Relaxed structures: Ru4Ir5

One point defect at a time was put into Ru4Ir5: Ru vacancy; Ir vacancy (next to 6 Ir and 6 Ru). The perfect cell has 27 atoms. Its lattice was held, and the atoms relaxed.

A neutral Ru vacancy in Ru4Ir5 (I4/mmm), 27-atom cell, relaxed in r2SCAN:
{"group": "Imm2", "cell": {"a": 8.095, "b": 11.445, "c": 8.095}, "sites": [["Ir", "2a", 0, 0, 0.9975], ["Ir", "4c", 0.1675, 0.5, 0.8315], ["Ir", "4c", 0.1692, 0.5, 0.1665], ["Ir", "4d", 0, 0.3333, 0.9999], ["Ir", "8e", 0.1677, 0.1671, 0.832], ["Ir", "8e", 0.1687, 0.1673, 0.1666], ["Ru", "2a", 0, 0, 0.6658], ["Ru", "4c", 0.1633, 0.5, 0.5011], ["Ru", "4d", 0, 0.333, 0.3373], ["Ru", "4d", 0, 0.3333, 0.6631], ["Ru", "8e", 0.165, 0.1686, 0.5017]]}

A neutral Ru vacancy in Ru4Ir5 (I4/mmm), 27-atom cell, relaxed in PBEsol:
{"group": "Imm2", "cell": {"a": 8.062, "b": 11.401, "c": 8.062}, "sites": [["Ir", "2a", 0, 0, 0.9978], ["Ir", "4c", 0.1677, 0.5, 0.8316], ["Ir", "4c", 0.1692, 0.5, 0.1666], ["Ir", "4d", 0, 0.3333, 0.9999], ["Ir", "8e", 0.1677, 0.1671, 0.832], ["Ir", "8e", 0.1686, 0.1671, 0.1668], ["Ru", "2a", 0, 0, 0.6648], ["Ru", "4c", 0.1636, 0.5, 0.5011], ["Ru", "4d", 0, 0.3328, 0.3371], ["Ru", "4d", 0, 0.3333, 0.6635], ["Ru", "8e", 0.1647, 0.1683, 0.5014]]}

A neutral Ir vacancy (next to 6 Ir and 6 Ru) in Ru4Ir5 (I4/mmm), 27-atom cell, relaxed in r2SCAN:
{"group": "Fmm2", "cell": {"a": 11.445, "b": 11.448, "c": 11.448}, "sites": [["Ir", "4a", 0, 0, 0.3334], ["Ir", "4a", 0, 0, 0.9984], ["Ir", "8c", 0, 0.1672, 0.4994], ["Ir", "8d", 0.1659, 0, 0.8317], ["Ir", "8d", 0.1663, 0, 0.4995], ["Ir", "8d", 0.168, 0, 0.168], ["Ir", "16e", 0.1668, 0.1684, 0.9999], ["Ru", "8c", 0, 0.1688, 0.1687], ["Ru", "8c", 0, 0.1696, 0.8339], ["Ru", "16e", 0.167, 0.1693, 0.3313], ["Ru", "16e", 0.1683, 0.1693, 0.6682]]}

A neutral Ir vacancy (next to 6 Ir and 6 Ru) in Ru4Ir5 (I4/mmm), 27-atom cell, relaxed in PBEsol:
{"group": "Fmm2", "cell": {"a": 11.401, "b": 11.401, "c": 11.401}, "sites": [["Ir", "4a", 0, 0, 0.3334], ["Ir", "4a", 0, 0, 0.9984], ["Ir", "8c", 0, 0.1672, 0.4995], ["Ir", "8d", 0.1657, 0, 0.8315], ["Ir", "8d", 0.1663, 0, 0.4997], ["Ir", "8d", 0.168, 0, 0.168], ["Ir", "16e", 0.1667, 0.1684, 0.9999], ["Ru", "8c", 0, 0.1688, 0.1686], ["Ru", "8c", 0, 0.1693, 0.8336], ["Ru", "16e", 0.167, 0.1691, 0.3315], ["Ru", "16e", 0.168, 0.169, 0.6682]]}
